Relaxed structures: Sr2Cu4SnGe3

One point defect at a time was put into Sr2Cu4SnGe3: Sn vacancy; Cu-on-Sn antisite. The perfect cell has 40 atoms. Its lattice was held, and the atoms relaxed.

A neutral Sn vacancy in Sr2Cu4SnGe3 (P-4m2), 40-atom cell, relaxed in r2SCAN:
{"group": "I-4m2", "cell": {"a": 8.563, "c": 20.999}, "sites": [["Cu", "2a", 0, 0, 0], ["Cu", "2b", 0, 0, 0.5], ["Cu", "4f", 0, 0.5, 0.5003], ["Cu", "8g", 0.2499, 0.2499, 0], ["Cu", "8i", 0, 0.2506, 0.3195], ["Cu", "8i", 0, 0.2515, 0.8204], ["Ge", "8h", 0.2406, 0.2594, 0.25], ["Ge", "8i", 0, 0.2497, 0.939], ["Ge", "8i", 0, 0.2526, 0.4383], ["Sn", "2d", 0, 0.5, 0.75], ["Sn", "4e", 0, 0, 0.2483], ["Sr", "8i", 0, 0.2495, 0.6195], ["Sr", "8i", 0, 0.2523, 0.1206]]}

A neutral Sn vacancy in Sr2Cu4SnGe3 (P-4m2), 40-atom cell, relaxed in PBEsol:
{"group": "I-4m2", "cell": {"a": 8.486, "c": 20.863}, "sites": [["Cu", "2a", 0, 0, 0], ["Cu", "2b", 0, 0, 0.5], ["Cu", "4f", 0, 0.5, 0.5004], ["Cu", "8g", 0.2499, 0.2499, 0.5], ["Cu", "8i", 0, 0.2513, 0.8208], ["Cu", "8i", 0, 0.2528, 0.3198], ["Ge", "8h", 0.2403, 0.2597, 0.25], ["Ge", "8i", 0, 0.2497, 0.9388], ["Ge", "8i", 0, 0.2525, 0.4382], ["Sn", "2d", 0, 0.5, 0.75], ["Sn", "4e", 0, 0, 0.2488], ["Sr", "8i", 0, 0.2493, 0.6196], ["Sr", "8i", 0, 0.2521, 0.1204]]}

A neutral Cu-on-Sn antisite in Sr2Cu4SnGe3 (P-4m2), 40-atom cell, relaxed in r2SCAN:
{"group": "I-4m2", "cell": {"a": 8.563, "c": 20.999}, "sites": [["Cu", "2a", 0, 0, 0], ["Cu", "2b", 0, 0, 0.5], ["Cu", "2c", 0, 0.5, 0.25], ["Cu", "4f", 0, 0.5, 0.5006], ["Cu", "8g", 0.2498, 0.2498, 0], ["Cu", "8i", 0, 0.2489, 0.82], ["Cu", "8i", 0, 0.2571, 0.3205], ["Ge", "8h", 0.236, 0.264, 0.25], ["Ge", "8i", 0, 0.2498, 0.9389], ["Ge", "8i", 0, 0.2515, 0.439], ["Sn", "2d", 0, 0.5, 0.75], ["Sn", "4e", 0, 0, 0.2505], ["Sr", "8i", 0, 0.2498, 0.6197], ["Sr", "8i", 0, 0.2512, 0.1194]]}

A neutral Cu-on-Sn antisite in Sr2Cu4SnGe3 (P-4m2), 40-atom cell, relaxed in PBEsol:
{"group": "I-4m2", "cell": {"a": 8.486, "c": 20.863}, "sites": [["Cu", "2a", 0, 0, 0], ["Cu", "2b", 0, 0, 0.5], ["Cu", "2c", 0, 0.5, 0.25], ["Cu", "4f", 0, 0.5, 0.5007], ["Cu", "8g", 0.2497, 0.2497, 0], ["Cu", "8i", 0, 0.2487, 0.8203], ["Cu", "8i", 0, 0.2578, 0.3212], ["Ge", "8h", 0.236, 0.264, 0.25], ["Ge", "8i", 0, 0.2498, 0.9386], ["Ge", "8i", 0, 0.2513, 0.439], ["Sn", "2d", 0, 0.5, 0.75], ["Sn", "4e", 0, 0, 0.251], ["Sr", "8i", 0, 0.2499, 0.6197], ["Sr", "8i", 0, 0.2514, 0.1195]]}
